Relaxed structures: Hg4S2SeTe

The S and Se atoms of Hg4S2SeTe were arranged in different patterns on the sites that they share. All patterns used one cell of 16 atoms with 6 of these sites, and the atoms and the lattice relaxed.

Hg4S2SeTe (P3m1), P3m1 order with 40% unlike pairs, relaxed in PBEsol (VASP):
{"group": "P3m1", "cell": {"a": 4.313, "c": 14.185}, "sites": [["Hg", "1a", 0, 0, 0.2513], ["Hg", "1a", 0, 0, 0.7651], ["Hg", "1b", "1/3", "2/3", 0.4811], ["Hg", "1b", "1/3", "2/3", 0.9984], ["S", "1b", "1/3", "2/3", 0.303], ["S", "1b", "1/3", "2/3", 0.8181], ["Se", "1a", 0, 0, 0.0631], ["Te", "1a", 0, 0, 0.5659]]}

Hg4S2SeTe (P3m1), P3m1 order with 30% unlike pairs, relaxed in PBEsol (VASP):
{"group": "P3m1", "cell": {"a": 4.316, "c": 28.34}, "sites": [["Hg", "1a", 0, 0, 0.2579], ["Hg", "1a", 0, 0, 0.4997], ["Hg", "1a", 0, 0, 0.7579], ["Hg", "1a", 0, 0, 0.9992], ["Hg", "1b", "1/3", "2/3", 0.1162], ["Hg", "1b", "1/3", "2/3", 0.3732], ["Hg", "1b", "1/3", "2/3", 0.6164], ["Hg", "1b", "1/3", "2/3", 0.8832], ["S", "1a", 0, 0, 0.0898], ["S", "1a", 0, 0, 0.3472], ["S", "1a", 0, 0, 0.5899], ["S", "1b", "1/3", "2/3", 0.9733], ["Se", "1a", 0, 0, 0.8508], ["Se", "1b", "1/3", "2/3", 0.4674], ["Te", "1b", "1/3", "2/3", 0.2158], ["Te", "1b", "1/3", "2/3", 0.716]]}

Hg4S2SeTe (P3m1), P3m1 order with 20% unlike pairs, relaxed in PBEsol (VASP):
{"group": "P3m1", "cell": {"a": 4.316, "c": 28.325}, "sites": [["Hg", "1a", 0, 0, 0.0004], ["Hg", "1a", 0, 0, 0.2591], ["Hg", "1a", 0, 0, 0.4908], ["Hg", "1a", 0, 0, 0.759], ["Hg", "1b", "1/3", "2/3", 0.1175], ["Hg", "1b", "1/3", "2/3", 0.3745], ["Hg", "1b", "1/3", "2/3", 0.6179], ["Hg", "1b", "1/3", "2/3", 0.8844], ["S", "1a", 0, 0, 0.091], ["S", "1a", 0, 0, 0.3485], ["S", "1b", "1/3", "2/3", 0.4651], ["S", "1b", "1/3", "2/3", 0.9745], ["Se", "1a", 0, 0, 0.5853], ["Se", "1a", 0, 0, 0.8519], ["Te", "1b", "1/3", "2/3", 0.2171], ["Te", "1b", "1/3", "2/3", 0.7171]]}

Hg4S2SeTe (P3m1), P3m1 order with 10% unlike pairs, relaxed in PBEsol (VASP):
{"group": "P3m1", "cell": {"a": 4.314, "c": 28.345}, "sites": [["Hg", "1a", 0, 0, 0.2558], ["Hg", "1a", 0, 0, 0.4973], ["Hg", "1a", 0, 0, 0.7654], ["Hg", "1a", 0, 0, 0.9966], ["Hg", "1b", "1/3", "2/3", 0.1135], ["Hg", "1b", "1/3", "2/3", 0.3708], ["Hg", "1b", "1/3", "2/3", 0.624], ["Hg", "1b", "1/3", "2/3", 0.8802], ["S", "1a", 0, 0, 0.0874], ["S", "1a", 0, 0, 0.345], ["S", "1a", 0, 0, 0.8546], ["S", "1b", "1/3", "2/3", 0.9709], ["Se", "1a", 0, 0, 0.5912], ["Se", "1b", "1/3", "2/3", 0.465], ["Te", "1b", "1/3", "2/3", 0.2134], ["Te", "1b", "1/3", "2/3", 0.7231]]}
